Relaxed structures: Ba2MnSnO6

In Ba2MnSnO6, a fraction x of the Ba atoms was replaced by Sr. Every composition used one cell of 10 atoms with 2 of these sites, and the atoms and the lattice relaxed.

Sr2MnSnO6 (P-3m1), spin-polarized, unstable to distortion according to a learned potential, relaxed in PBE (GPAW):
{"group": "P-3m1", "cell": {"a": 5.654, "c": 5.264}, "sites": [["Mn", "1b", 0, 0, 0.5], ["O", "6i", 0.1556, 0.3111, 0.2746], ["Sn", "1a", 0, 0, 0], ["Sr", "2d", "1/3", "2/3", 0.6463]]}
